Relaxed structures: MnFePd3Ni3

In MnFePd3Ni3, every Ni atom was replaced by Co or Pt. Each began in the structure of MnFePd3Ni3, and the atoms and the lattice relaxed within its symmetry.

MnFePd3Pt3 (Amm2), held on the lattice of MnFePd3Ni3, spin-polarized, relaxed in PBEsol (Quantum ESPRESSO):
{"group": "Amm2", "cell": {"a": 3.682, "b": 7.446, "c": 7.314}, "sites": [["Fe", "2a", 0, 0, 0.5], ["Mn", "2a", 0, 0, 0.0005], ["Pd", "2b", 0.5, 0, 0.2508], ["Pd", "4d", 0, 0.2492, 0.2501], ["Pt", "2b", 0.5, 0, 0.7489], ["Pt", "4e", 0.5, 0.2486, 0.4998]]}
